Relaxed structures from a DFT study of Si on Al's site in Al2O3 (R-3c)

They can include metastable forms and reference structures, such as a clean host or a free molecule. Learned potentials proposed many of the starting structures, and made any amorphous part.

A periodic cell (Al31O48Si, charge +1), relaxed in r2SCAN:
80
Lattice="-4.7595 -8.2436 0 -9.5189 0 0 -4.7595 -2.7479 -8.6638" pbc="T T T"
Al -14.276 -8.245 -8.426
Al -9.529 -8.248 -8.425
Al -11.893 -4.111 -8.424
Al -7.129 -4.132 -8.426
O -13.334 -9.633 -7.589
O -15.949 -8.368 -7.588
O -11.173 -8.365 -7.58
O -8.793 -6.771 -7.582
O -13.547 -6.734 -7.588
O -10.979 -5.486 -7.584
O -6.206 -5.496 -7.58
O -8.774 -4.236 -7.583
O -11.171 -2.629 -7.58
O -8.666 -9.69 -7.533
O -13.576 -4.138 -7.534
O -6.312 -2.662 -7.534
Al -11.89 -6.864 -6.743
Al -7.145 -6.868 -6.743
Al -9.513 -2.759 -6.743
Si -4.756 -2.749 -6.688
Al -16.637 -9.612 -6.256
Al -11.913 -9.606 -6.257
Al -14.278 -5.517 -6.256
Al -9.517 -5.497 -6.258
O -10.22 -9.769 -5.457
O -5.47 -3.969 -5.459
O -12.865 -2.755 -5.457
O -15 -9.731 -5.421
O -12.626 -8.13 -5.421
O -7.866 -8.141 -5.424
O -15.2 -6.875 -5.421
O -10.437 -6.876 -5.419
O -12.631 -5.605 -5.423
O -7.863 -5.605 -5.42
O -10.248 -4.011 -5.418
O -8.05 -2.746 -5.423
Al -14.275 -8.245 -4.569
Al -9.504 -8.236 -4.575
Al -11.894 -4.138 -4.574
Al -7.151 -4.118 -4.574
Al -11.896 -6.876 -4.092
Al -7.132 -6.868 -4.092
Al -9.521 -2.745 -4.091
Al -4.758 -2.749 -4.035
O -10.965 -8.258 -3.27
O -8.781 -6.984 -3.25
O -6.401 -5.37 -3.27
O -3.838 -4.131 -3.253
O -11.183 -2.863 -3.27
O -6.414 -2.855 -3.253
O -4.021 -1.262 -3.254
O -6.214 -8.243 -3.249
O -13.546 -6.983 -3.248
O -11.172 -5.391 -3.248
O -8.596 -4.116 -3.25
O -8.788 -1.264 -3.249
Al -9.516 -5.497 -2.415
Al -4.763 -5.504 -2.409
Al -7.139 -1.366 -2.409
Al -2.368 -1.378 -2.41
Al -14.276 -8.245 -1.927
Al -9.507 -8.246 -1.922
Al -11.904 -4.132 -1.921
Al -7.142 -4.113 -1.92
O -12.626 -8.352 -1.082
O -7.849 -8.359 -1.066
O -10.237 -6.763 -1.086
O -5.49 -6.763 -1.081
O -12.826 -5.512 -1.062
O -8.062 -5.487 -1.085
O -10.254 -4.242 -1.086
O -5.49 -4.236 -1.085
O -7.874 -2.623 -1.063
O -3.104 -2.64 -1.086
O -10.435 -1.377 -1.081
O -5.677 -1.373 -1.085
Al -11.879 -6.882 -0.26
Al -7.137 -6.852 -0.26
Al -9.535 -2.759 -0.26
Al -4.757 -2.75 -0.244

A periodic cell (Al31O48Si, charge -1), relaxed in r2SCAN:
80
Lattice="-4.7595 -8.2436 0 -9.5189 0 0 -4.7595 -2.7479 -8.6638" pbc="T T T"
Al -14.28 -8.244 -8.419
Al -9.522 -8.204 -8.441
Al -11.857 -4.143 -8.439
Al -7.168 -4.142 -8.436
O -13.416 -9.587 -7.57
O -8.462 -9.398 -7.607
O -11.164 -8.361 -7.58
O -15.88 -8.319 -7.571
O -13.545 -6.822 -7.569
O -8.774 -6.733 -7.59
O -10.953 -5.525 -7.59
O -6.209 -5.488 -7.577
O -13.411 -4.473 -7.61
O -8.819 -4.238 -7.59
O -11.175 -2.637 -7.579
O -6.688 -2.623 -7.618
Si -4.742 -2.735 -7.006
Al -11.901 -6.881 -6.739
Al -7.126 -6.866 -6.737
Al -9.52 -2.741 -6.74
Al -9.516 -5.497 -6.262
Al -16.651 -9.606 -6.242
Al -11.904 -9.626 -6.248
Al -14.267 -5.496 -6.242
O -14.999 -9.727 -5.4
O -12.631 -8.134 -5.401
O -7.859 -8.117 -5.399
O -15.197 -6.878 -5.401
O -10.434 -6.867 -5.414
O -12.612 -5.624 -5.397
O -7.871 -5.609 -5.412
O -10.245 -4.017 -5.415
O -8.077 -2.753 -5.399
O -10.324 -9.669 -5.326
O -5.499 -4.12 -5.309
O -12.725 -2.71 -5.328
Al -14.274 -8.245 -4.564
Al -9.519 -8.238 -4.565
Al -11.888 -4.124 -4.564
Al -7.143 -4.13 -4.564
Al -4.759 -2.751 -4.19
Al -11.898 -6.871 -4.09
Al -7.137 -6.874 -4.088
Al -9.514 -2.748 -4.09
O -8.796 -6.975 -3.255
O -11.158 -5.384 -3.254
O -8.598 -4.134 -3.255
O -3.825 -4.112 -3.251
O -6.403 -2.873 -3.252
O -4.042 -1.262 -3.254
O -10.993 -8.224 -3.213
O -6.213 -8.246 -3.24
O -13.549 -6.982 -3.24
O -6.422 -5.412 -3.21
O -11.137 -2.858 -3.214
O -8.788 -1.261 -3.239
Al -9.517 -5.497 -2.405
Al -4.744 -5.487 -2.418
Al -7.135 -1.394 -2.417
Al -2.393 -1.371 -2.418
Al -14.277 -8.245 -1.906
Al -9.532 -8.247 -1.942
Al -11.891 -4.109 -1.941
Al -7.128 -4.135 -1.941
O -12.629 -8.357 -1.056
O -7.891 -8.359 -1.131
O -10.248 -6.757 -1.09
O -5.486 -6.764 -1.057
O -12.806 -5.478 -1.125
O -8.064 -5.498 -1.089
O -10.243 -4.236 -1.087
O -5.481 -4.233 -1.086
O -7.854 -2.66 -1.129
O -3.109 -2.635 -1.085
O -10.436 -1.372 -1.057
O -5.678 -1.38 -1.084
Al -7.179 -6.879 -0.245
Al -11.884 -6.836 -0.243
Al -9.489 -2.776 -0.241
Al -4.754 -2.75 -0.241

A periodic cell (Al31O48Si, atomic moments summing to 0.7 μB), relaxed in r2SCAN:
80
Lattice="-4.7595 -8.2436 0 -9.5189 0 0 -4.7595 -2.7479 -8.6638" pbc="T T T"
Al -9.536 -8.214 -8.459
Al -7.153 -4.153 -8.459
Al -11.861 -4.121 -8.459
Al -14.277 -8.244 -8.404
O -8.629 -9.656 -7.645
O -13.328 -9.624 -7.574
O -15.946 -8.375 -7.572
O -11.166 -8.359 -7.582
O -8.793 -6.762 -7.585
O -13.554 -6.732 -7.574
O -10.976 -5.49 -7.585
O -6.212 -5.492 -7.582
O -13.563 -4.184 -7.647
O -8.781 -4.235 -7.584
O -11.173 -2.635 -7.582
O -6.358 -2.645 -7.646
Si -4.757 -2.746 -7.012
Al -11.896 -6.86 -6.731
Al -7.145 -6.876 -6.73
Al -9.507 -2.754 -6.731
Al -16.639 -9.641 -6.21
Al -11.886 -9.595 -6.213
Al -14.304 -5.5 -6.212
Al -9.517 -5.498 -6.249
O -14.972 -9.732 -5.417
O -12.641 -8.108 -5.418
O -7.882 -8.144 -5.428
O -15.214 -6.9 -5.417
O -10.447 -6.855 -5.409
O -12.624 -5.591 -5.427
O -7.878 -5.628 -5.409
O -10.226 -4.015 -5.411
O -8.044 -2.76 -5.426
O -10.337 -9.637 -5.302
O -5.522 -4.148 -5.293
O -12.687 -2.716 -5.294
Al -14.275 -8.245 -4.573
Al -9.527 -8.229 -4.55
Al -11.873 -4.123 -4.549
Al -7.146 -4.143 -4.549
Al -4.758 -2.751 -4.208
Al -11.902 -6.861 -4.092
Al -7.143 -6.879 -4.09
Al -9.508 -2.748 -4.091
O -6.215 -8.254 -3.256
O -13.556 -6.975 -3.255
O -8.779 -1.256 -3.256
O -10.987 -8.203 -3.208
O -8.788 -6.978 -3.242
O -11.165 -5.386 -3.244
O -6.44 -5.416 -3.203
O -8.596 -4.123 -3.245
O -3.825 -4.117 -3.238
O -11.125 -2.869 -3.204
O -6.409 -2.87 -3.238
O -4.038 -1.257 -3.239
Al -9.516 -5.495 -2.401
Al -4.761 -5.484 -2.431
Al -7.123 -1.377 -2.43
Al -2.386 -1.385 -2.43
Al -9.514 -8.252 -1.932
Al -14.277 -8.246 -1.947
Al -11.903 -4.125 -1.931
Al -7.135 -4.118 -1.93
O -12.625 -8.355 -1.085
O -7.862 -8.358 -1.084
O -10.226 -6.761 -1.072
O -5.488 -6.763 -1.086
O -12.821 -5.502 -1.083
O -8.069 -5.483 -1.069
O -10.255 -4.253 -1.069
O -5.487 -4.234 -1.08
O -7.867 -2.635 -1.085
O -3.108 -2.642 -1.081
O -10.436 -1.378 -1.084
O -5.676 -1.376 -1.08
Al -11.871 -6.868 -0.264
Al -7.151 -6.853 -0.264
Al -9.524 -2.772 -0.264
Al -4.756 -2.749 -0.243

A periodic cell (Al75O114Si, charge +1), relaxed in r2SCAN:
190
Lattice="7.1392 9.6176 4.3319 11.8987 -1.3739 -4.3319 -4.7595 10.9915 -4.3319" pbc="T T T"
O 7.843 8.233 -7.531
O 5.587 9.701 -7.531
O 7.987 10.92 -7.53
Si 7.139 9.618 -6.691
Al 7.139 6.852 -6.259
Al 4.744 11.002 -6.259
Al 9.536 11.001 -6.259
O 6.431 8.398 -5.457
O 8.549 9.615 -5.458
O 6.437 10.841 -5.457
O 8.786 4.241 -5.42
O 6.218 5.499 -5.414
O 10.973 5.5 -5.416
O 4.038 6.764 -5.42
O 8.783 6.766 -5.42
O 1.656 8.357 -5.416
O 11.162 8.359 -5.42
O 3.847 9.62 -5.42
O 1.659 10.881 -5.42
O 11.167 10.879 -5.414
O 4.033 12.475 -5.414
O 8.787 12.468 -5.42
O 6.219 13.731 -5.42
O 10.973 13.733 -5.42
O 8.789 14.998 -5.416
Al 7.139 4.12 -4.571
Al 11.897 4.122 -4.575
Al 0.001 8.246 -4.576
Al 4.747 8.249 -4.57
Al 9.521 8.231 -4.57
Al 2.378 12.368 -4.571
Al 7.15 12.374 -4.57
Al 11.901 12.367 -4.571
Al 9.52 16.486 -4.576
Al 11.886 1.371 -4.095
Al 4.758 5.497 -4.09
Al 9.519 5.491 -4.09
Al -2.376 9.631 -4.096
Al 2.375 9.62 -4.09
Al 11.898 9.616 -4.09
Al 4.761 13.741 -4.09
Al 9.523 13.742 -4.09
Al 11.908 17.851 -4.096
Al 7.139 9.618 -4.039
O 8.089 -0.018 -3.257
O 7.869 2.855 -3.25
O 10.441 4.118 -3.251
O 7.869 5.383 -3.25
O 5.497 6.993 -3.267
O 10.245 6.981 -3.251
O 3.302 8.247 -3.251
O 8.058 8.241 -3.256
O 0.725 9.509 -3.251
O 5.487 9.511 -3.256
O 10.234 9.508 -3.267
O 3.107 11.103 -3.25
O 7.873 11.102 -3.256
O 0.917 12.368 -3.25
O 5.687 12.353 -3.267
O 10.442 12.368 -3.25
O -1.681 13.614 -3.258
O 7.87 13.627 -3.251
O 12.632 13.632 -3.25
O 10.252 15.227 -3.251
O 15.01 15.258 -3.257
O 10.244 1.252 -3.248
O 12.623 2.846 -3.248
O 5.682 4.125 -3.249
O 3.108 5.386 -3.248
O 12.626 5.379 -3.249
O 0.725 6.985 -3.249
O 12.82 8.243 -3.248
O -1.467 8.255 -3.248
O -1.658 11.112 -3.248
O 12.625 11.103 -3.249
O 3.111 13.626 -3.249
O 5.49 15.225 -3.248
O 8.067 16.49 -3.249
O 12.832 16.49 -3.248
O 10.262 17.752 -3.248
Al 4.763 2.749 -2.411
Al 9.517 2.751 -2.408
Al 14.273 2.751 -2.409
Al -2.375 6.874 -2.408
Al 2.377 6.87 -2.407
Al 7.138 6.864 -2.404
Al 11.9 6.867 -2.407
Al 0.003 10.992 -2.408
Al 4.754 10.996 -2.403
Al 9.525 10.994 -2.403
Al 14.276 10.994 -2.411
Al 2.379 15.111 -2.411
Al 7.141 15.116 -2.407
Al 11.898 15.111 -2.407
Al 9.519 19.229 -2.409
Al 4.767 -0.004 -1.931
Al 2.377 4.117 -1.922
Al 7.141 4.12 -1.925
Al 11.897 4.122 -1.925
Al 0.001 8.245 -1.925
Al 4.756 8.242 -1.922
Al 9.522 8.242 -1.922
Al 14.284 8.244 -1.922
Al 2.377 12.366 -1.925
Al 7.139 12.369 -1.922
Al 11.9 12.368 -1.925
Al 16.658 12.374 -1.931
Al -0.007 16.483 -1.931
Al 4.757 16.493 -1.922
Al 9.52 16.486 -1.925
O 4.04 1.482 -1.089
O 1.45 2.73 -1.064
O 6.217 2.749 -1.084
O -0.731 4.008 -1.083
O 4.027 4.006 -1.081
O 8.792 4.008 -1.083
O 1.649 5.604 -1.083
O 6.408 5.607 -1.086
O 11.169 5.607 -1.082
O 15.933 5.607 -1.084
O 3.837 6.868 -1.086
O 8.596 6.87 -1.084
O 13.361 6.871 -1.083
O 1.651 8.134 -1.081
O 6.41 8.135 -1.088
O 11.172 8.134 -1.086
O 15.949 8.135 -1.064
O 4.031 9.73 -1.084
O 8.788 9.728 -1.088
O 13.556 9.729 -1.081
O 1.454 10.992 -1.083
O 6.22 10.991 -1.088
O 10.979 10.99 -1.086
O 15.735 11.001 -1.088
O 4.031 12.257 -1.086
O 8.79 12.254 -1.084
O 13.549 12.254 -1.084
O 1.651 13.851 -1.084
O 6.409 13.852 -1.086
O 11.171 13.854 -1.083
O 3.835 15.12 -1.081
O 8.598 15.113 -1.082
O 1.644 16.37 -1.088
O 6.408 16.38 -1.083
O 4.018 17.988 -1.064
O 6.216 19.239 -1.084
Al 2.401 1.363 -0.263
Al 16.657 9.642 -0.263
Al 2.359 17.849 -0.262
Al 4.758 5.494 -0.244
Al 9.518 5.495 -0.239
Al 2.379 9.62 -0.239
Al 7.139 9.618 -0.241
Al 11.902 9.618 -0.244
Al 4.758 13.743 -0.244
Al 9.521 13.739 -0.24
Al 4.756 2.748 0.238
Al 2.378 6.87 0.24
Al 7.138 6.87 0.239
Al 11.899 6.868 0.24
Al 4.76 10.993 0.239
Al 9.52 10.991 0.239
Al 14.28 10.989 0.238
Al 2.381 15.117 0.238
Al 7.141 15.115 0.24
O 5.484 4.23 1.082
O 3.298 5.494 1.08
O 8.06 5.5 1.087
O 5.488 6.756 1.081
O 10.246 6.76 1.087
O 3.111 8.357 1.087
O 7.869 8.354 1.083
O 12.631 8.353 1.08
O 5.68 9.618 1.084
O 10.443 9.619 1.082
O 3.112 10.88 1.087
O 7.869 10.882 1.083
O 12.633 10.879 1.082
O 5.486 12.479 1.081
O 10.246 12.474 1.086
O 3.301 13.746 1.082
O 8.061 13.737 1.087
O 5.489 15.006 1.08
Al 4.762 8.24 1.921
Al 9.521 8.248 1.921
Al 7.135 12.366 1.921
Al 7.139 9.618 2.399
O 6.223 8.245 3.252
O 8.787 9.512 3.253
O 6.408 11.098 3.253

A periodic cell (Al75O114Si, charge -1), relaxed in r2SCAN:
190
Lattice="7.1392 9.6176 4.3319 11.8987 -1.3739 -4.3319 -4.7595 10.9915 -4.3319" pbc="T T T"
O 8.007 7.885 -7.606
O 5.2 9.747 -7.61
O 8.2 11.213 -7.602
Si 7.157 9.633 -7.016
Al 7.145 6.872 -6.237
Al 4.753 10.986 -6.241
Al 9.526 11.002 -6.235
O 8.795 4.221 -5.405
O 6.212 5.481 -5.411
O 10.982 5.493 -5.418
O 8.805 6.74 -5.399
O 4.02 6.752 -5.408
O 1.646 8.352 -5.418
O 11.18 8.35 -5.41
O 3.814 9.615 -5.398
O 1.636 10.882 -5.404
O 11.188 10.884 -5.411
O 4.02 12.489 -5.411
O 8.799 12.498 -5.4
O 10.984 13.75 -5.406
O 6.217 13.751 -5.409
O 8.79 15.008 -5.417
O 6.398 8.253 -5.307
O 8.685 9.655 -5.327
O 6.335 10.94 -5.322
Al 7.14 4.125 -4.571
Al 11.902 4.138 -4.572
Al 0.013 8.231 -4.573
Al 4.754 8.236 -4.556
Al 9.527 8.243 -4.558
Al 2.38 12.363 -4.571
Al 7.135 12.373 -4.557
Al 11.898 12.368 -4.57
Al 9.504 16.484 -4.572
Al 7.136 9.616 -4.182
Al 11.891 1.42 -4.103
Al 4.76 5.495 -4.088
Al 9.517 5.496 -4.091
Al -2.334 9.595 -4.103
Al 2.381 9.619 -4.091
Al 11.9 9.619 -4.089
Al 4.757 13.739 -4.089
Al 9.52 13.739 -4.09
Al 11.863 17.839 -4.099
O 12.631 2.897 -3.255
O 12.628 5.398 -3.251
O 0.743 6.972 -3.252
O -1.421 8.219 -3.256
O 8.048 16.48 -3.252
O 10.21 17.732 -3.256
O 7.98 0.057 -3.233
O 10.245 1.267 -3.247
O 7.863 2.872 -3.248
O 5.68 4.121 -3.246
O 10.438 4.125 -3.247
O 3.107 5.383 -3.249
O 7.865 5.39 -3.245
O 5.466 6.958 -3.208
O 10.251 6.977 -3.244
O 3.295 8.243 -3.243
O 8.071 8.25 -3.236
O 12.82 8.242 -3.25
O 0.734 9.506 -3.247
O 5.487 9.497 -3.235
O 10.276 9.501 -3.215
O -1.647 11.104 -3.247
O 3.113 11.104 -3.245
O 7.859 11.107 -3.237
O 12.629 11.104 -3.247
O 0.932 12.364 -3.248
O 5.672 12.393 -3.212
O 10.438 12.361 -3.245
O 3.107 13.63 -3.247
O 7.87 13.633 -3.244
O 12.62 13.62 -3.248
O -1.574 13.664 -3.234
O 14.999 15.134 -3.234
O 5.489 15.225 -3.25
O 10.247 15.221 -3.247
O 12.821 16.487 -3.244
Al 9.516 2.746 -2.403
Al 14.285 2.747 -2.409
Al 4.754 2.755 -2.404
Al -2.387 6.865 -2.41
Al 2.384 6.871 -2.404
Al 7.137 6.883 -2.411
Al 11.894 6.872 -2.405
Al 0.001 10.993 -2.404
Al 4.77 10.986 -2.41
Al 9.508 10.984 -2.411
Al 14.274 10.985 -2.404
Al 2.387 15.114 -2.404
Al 7.139 15.108 -2.405
Al 11.903 15.114 -2.402
Al 9.518 19.244 -2.411
Al 4.757 0.003 -1.926
Al 2.385 4.133 -1.935
Al 7.139 4.129 -1.925
Al 11.898 4.125 -1.928
Al 0.003 8.241 -1.928
Al 4.765 8.246 -1.923
Al 9.513 8.248 -1.924
Al 14.263 8.244 -1.937
Al 2.386 12.362 -1.926
Al 7.138 12.358 -1.923
Al 11.891 12.363 -1.925
Al 16.656 12.362 -1.925
Al 0.005 16.489 -1.924
Al 4.767 16.474 -1.937
Al 9.515 16.486 -1.928
O 4.037 1.493 -1.084
O 1.467 2.771 -1.118
O 6.22 2.752 -1.081
O -0.728 4.02 -1.083
O 4.038 4.021 -1.089
O 8.788 4.015 -1.083
O 1.654 5.613 -1.085
O 6.414 5.609 -1.075
O 11.168 5.607 -1.086
O 15.921 5.604 -1.082
O 3.835 6.873 -1.075
O 8.598 6.871 -1.077
O 13.348 6.869 -1.086
O 1.65 8.133 -1.086
O 6.411 8.133 -1.07
O 11.166 8.129 -1.077
O 15.9 8.129 -1.126
O 4.031 9.727 -1.076
O 8.789 9.73 -1.07
O 13.533 9.732 -1.092
O 1.462 10.99 -1.083
O 6.217 10.99 -1.07
O 10.972 10.994 -1.077
O 15.724 10.995 -1.085
O 4.03 12.25 -1.076
O 8.787 12.254 -1.077
O 13.543 12.257 -1.081
O 1.652 13.846 -1.081
O 6.414 13.849 -1.076
O 11.166 13.847 -1.082
O 3.843 15.099 -1.091
O 8.598 15.111 -1.086
O 1.655 16.367 -1.084
O 6.415 16.368 -1.086
O 4.048 17.95 -1.124
O 6.226 19.229 -1.083
Al 2.401 1.413 -0.237
Al 4.762 5.503 -0.239
Al 9.519 5.497 -0.245
Al 2.38 9.616 -0.244
Al 7.139 9.617 -0.231
Al 11.89 9.617 -0.24
Al 16.607 9.614 -0.237
Al 4.763 13.733 -0.24
Al 9.517 13.739 -0.244
Al 2.408 17.824 -0.234
Al 4.787 2.761 0.244
Al 2.38 6.871 0.24
Al 7.141 6.87 0.242
Al 11.897 6.87 0.239
Al 4.758 10.989 0.243
Al 9.517 10.993 0.242
Al 14.25 11.012 0.244
Al 2.377 15.083 0.244
Al 7.14 15.111 0.24
O 5.504 4.247 1.082
O 3.306 5.502 1.085
O 8.064 5.492 1.077
O 5.49 6.766 1.091
O 10.253 6.755 1.073
O 3.103 8.352 1.074
O 7.865 8.355 1.092
O 12.619 8.357 1.084
O 5.683 9.62 1.093
O 10.432 9.615 1.091
O 3.102 10.88 1.076
O 7.869 10.877 1.093
O 12.604 10.889 1.081
O 5.493 12.471 1.091
O 10.248 12.481 1.079
O 3.305 13.718 1.081
O 8.06 13.744 1.075
O 5.49 14.995 1.084
Al 9.515 8.233 1.925
Al 4.752 8.252 1.927
Al 7.148 12.366 1.926
Al 7.138 9.617 2.431
O 6.218 8.241 3.274
O 8.793 9.509 3.273
O 6.406 11.104 3.274

A periodic cell (Al31O48Si, charge +1), relaxed in HSE06:
80
Lattice="-4.7595 -8.2436 0 -9.5189 0 0 -4.7595 -2.7479 -8.6638" pbc="T T T"
Al -14.275 -8.245 -8.427
Al -9.528 -8.249 -8.423
Al -11.892 -4.112 -8.425
Al -7.128 -4.133 -8.424
O -13.33 -9.63 -7.589
O -15.947 -8.371 -7.59
O -11.174 -8.363 -7.583
O -8.795 -6.767 -7.581
O -13.549 -6.732 -7.589
O -10.978 -5.487 -7.579
O -6.206 -5.501 -7.584
O -8.777 -4.235 -7.58
O -11.172 -2.627 -7.584
O -8.666 -9.697 -7.53
O -13.575 -4.133 -7.529
O -6.309 -2.661 -7.531
Al -11.893 -6.867 -6.742
Al -7.144 -6.872 -6.743
Al -9.514 -2.754 -6.743
Si -4.759 -2.75 -6.688
Al -16.637 -9.61 -6.259
Al -11.91 -9.607 -6.258
Al -14.279 -5.516 -6.259
Al -9.515 -5.497 -6.255
O -10.215 -9.771 -5.461
O -5.465 -3.969 -5.461
O -12.868 -2.753 -5.463
O -15.003 -9.733 -5.417
O -12.626 -8.132 -5.418
O -7.866 -8.141 -5.421
O -15.2 -6.872 -5.418
O -10.44 -6.876 -5.42
O -12.63 -5.607 -5.421
O -7.859 -5.608 -5.42
O -10.251 -4.008 -5.422
O -8.055 -2.745 -5.422
Al -14.277 -8.245 -4.569
Al -9.506 -8.236 -4.574
Al -11.895 -4.136 -4.575
Al -7.149 -4.116 -4.575
Al -11.896 -6.878 -4.091
Al -7.131 -6.868 -4.091
Al -9.522 -2.748 -4.091
Al -4.758 -2.749 -4.039
O -10.964 -8.258 -3.267
O -11.175 -5.388 -3.25
O -6.402 -5.37 -3.269
O -3.837 -4.128 -3.252
O -11.185 -2.861 -3.269
O -6.41 -2.854 -3.251
O -4.022 -1.263 -3.253
O -6.214 -8.244 -3.248
O -13.546 -6.983 -3.248
O -8.78 -6.985 -3.249
O -8.594 -4.116 -3.249
O -8.791 -1.262 -3.249
Al -9.517 -5.497 -2.419
Al -4.764 -5.503 -2.409
Al -7.14 -1.367 -2.409
Al -2.37 -1.378 -2.407
Al -14.276 -8.245 -1.925
Al -9.503 -8.247 -1.921
Al -11.903 -4.133 -1.92
Al -7.141 -4.111 -1.921
O -12.622 -8.353 -1.082
O -7.846 -8.357 -1.062
O -10.234 -6.763 -1.088
O -5.491 -6.76 -1.083
O -12.829 -5.514 -1.064
O -8.062 -5.486 -1.089
O -10.252 -4.244 -1.088
O -5.489 -4.237 -1.085
O -7.876 -2.622 -1.062
O -3.105 -2.643 -1.086
O -10.436 -1.38 -1.082
O -5.678 -1.372 -1.087
Al -11.876 -6.881 -0.263
Al -7.137 -6.849 -0.261
Al -9.536 -2.761 -0.261
Al -4.758 -2.749 -0.242

A periodic cell (Al31O48Si, charge -1), relaxed in HSE06:
80
Lattice="-4.7595 -8.2436 0 -9.5189 0 0 -4.7595 -2.7479 -8.6638" pbc="T T T"
Al -14.279 -8.242 -8.417
Al -9.521 -8.203 -8.436
Al -11.856 -4.143 -8.436
Al -7.169 -4.141 -8.435
O -13.417 -9.585 -7.569
O -8.468 -9.411 -7.607
O -11.164 -8.362 -7.577
O -15.879 -8.322 -7.571
O -13.545 -6.822 -7.57
O -8.773 -6.731 -7.589
O -10.953 -5.526 -7.59
O -6.209 -5.486 -7.576
O -13.415 -4.462 -7.611
O -8.819 -4.24 -7.589
O -11.176 -2.633 -7.578
O -6.675 -2.624 -7.616
Si -4.739 -2.735 -7.009
Al -11.903 -6.879 -6.739
Al -7.124 -6.869 -6.738
Al -9.519 -2.74 -6.74
Al -9.518 -5.498 -6.261
Al -16.65 -9.604 -6.239
Al -11.906 -9.628 -6.246
Al -14.265 -5.496 -6.242
O -14.999 -9.729 -5.399
O -12.628 -8.133 -5.4
O -7.862 -8.117 -5.399
O -15.198 -6.875 -5.401
O -10.437 -6.868 -5.413
O -12.611 -5.622 -5.398
O -7.87 -5.611 -5.415
O -10.244 -4.015 -5.415
O -8.077 -2.756 -5.398
O -10.318 -9.676 -5.334
O -5.496 -4.113 -5.318
O -12.734 -2.71 -5.334
Al -14.275 -8.243 -4.569
Al -9.523 -8.241 -4.569
Al -11.889 -4.12 -4.568
Al -7.137 -4.133 -4.566
Al -4.761 -2.753 -4.19
Al -11.898 -6.868 -4.09
Al -7.137 -6.875 -4.09
Al -9.514 -2.748 -4.09
O -8.798 -6.977 -3.256
O -11.158 -5.378 -3.255
O -8.595 -4.134 -3.257
O -3.821 -4.111 -3.25
O -6.406 -2.874 -3.251
O -4.045 -1.261 -3.255
O -10.991 -8.221 -3.212
O -6.211 -8.246 -3.241
O -13.55 -6.985 -3.239
O -6.425 -5.414 -3.207
O -11.139 -2.859 -3.211
O -8.791 -1.258 -3.24
Al -9.516 -5.497 -2.406
Al -4.744 -5.487 -2.422
Al -7.136 -1.393 -2.421
Al -2.395 -1.369 -2.419
Al -14.278 -8.245 -1.906
Al -9.532 -8.248 -1.941
Al -11.891 -4.111 -1.937
Al -7.128 -4.136 -1.94
O -12.632 -8.359 -1.053
O -7.891 -8.36 -1.131
O -10.248 -6.755 -1.09
O -5.483 -6.764 -1.054
O -12.811 -5.478 -1.124
O -8.064 -5.502 -1.089
O -10.24 -4.236 -1.088
O -5.478 -4.236 -1.085
O -7.851 -2.657 -1.13
O -3.109 -2.634 -1.084
O -10.437 -1.37 -1.054
O -5.683 -1.382 -1.085
Al -7.179 -6.882 -0.241
Al -11.885 -6.835 -0.242
Al -9.486 -2.776 -0.238
Al -4.755 -2.749 -0.24

A periodic cell (Al31O48Si, net moment 1 μB), relaxed in HSE06:
80
Lattice="-4.7595 -8.2436 0 -9.5189 0 0 -4.7595 -2.7479 -8.6638" pbc="T T T"
Al -9.538 -8.219 -8.462
Al -7.146 -4.156 -8.461
Al -11.864 -4.116 -8.461
Al -14.275 -8.245 -8.409
O -8.634 -9.653 -7.64
O -13.328 -9.624 -7.576
O -15.942 -8.376 -7.577
O -11.167 -8.355 -7.579
O -8.796 -6.765 -7.586
O -13.558 -6.732 -7.577
O -10.977 -5.487 -7.586
O -6.215 -5.497 -7.577
O -13.558 -4.184 -7.641
O -8.777 -4.236 -7.586
O -11.168 -2.636 -7.579
O -6.362 -2.649 -7.641
Si -4.758 -2.748 -7.015
Al -11.901 -6.856 -6.734
Al -7.149 -6.884 -6.733
Al -9.501 -2.754 -6.733
Al -9.516 -5.497 -6.251
Al -16.637 -9.639 -6.212
Al -11.888 -9.591 -6.212
Al -14.303 -5.501 -6.211
O -14.972 -9.735 -5.417
O -12.641 -8.104 -5.417
O -7.883 -8.146 -5.424
O -15.217 -6.898 -5.418
O -10.45 -6.853 -5.412
O -12.625 -5.593 -5.424
O -7.875 -5.63 -5.41
O -10.225 -4.012 -5.41
O -8.041 -2.758 -5.425
O -10.335 -9.648 -5.303
O -5.516 -4.138 -5.295
O -12.697 -2.712 -5.299
Al -14.277 -8.245 -4.575
Al -9.53 -8.228 -4.551
Al -11.876 -4.122 -4.551
Al -7.148 -4.143 -4.549
Al -4.755 -2.751 -4.205
Al -11.899 -6.862 -4.086
Al -7.141 -6.88 -4.086
Al -9.504 -2.749 -4.087
O -6.213 -8.258 -3.256
O -13.557 -6.977 -3.257
O -8.779 -1.254 -3.256
O -10.986 -8.208 -3.207
O -8.788 -6.978 -3.244
O -11.164 -5.383 -3.243
O -6.437 -5.414 -3.205
O -8.598 -4.128 -3.243
O -3.823 -4.119 -3.238
O -11.125 -2.87 -3.206
O -6.407 -2.872 -3.24
O -4.04 -1.254 -3.239
Al -9.517 -5.5 -2.397
Al -4.76 -5.485 -2.431
Al -7.125 -1.382 -2.431
Al -2.388 -1.386 -2.431
Al -14.276 -8.244 -1.94
Al -9.512 -8.249 -1.93
Al -11.904 -4.122 -1.93
Al -7.133 -4.115 -1.931
O -12.619 -8.354 -1.093
O -7.863 -8.359 -1.081
O -10.231 -6.763 -1.069
O -5.494 -6.759 -1.091
O -12.819 -5.498 -1.081
O -8.066 -5.479 -1.07
O -10.254 -4.251 -1.07
O -5.486 -4.233 -1.08
O -7.868 -2.638 -1.081
O -3.11 -2.641 -1.08
O -10.438 -1.38 -1.092
O -5.676 -1.375 -1.08
Al -11.877 -6.87 -0.262
Al -7.15 -6.853 -0.263
Al -9.527 -2.766 -0.262
Al -4.757 -2.749 -0.243
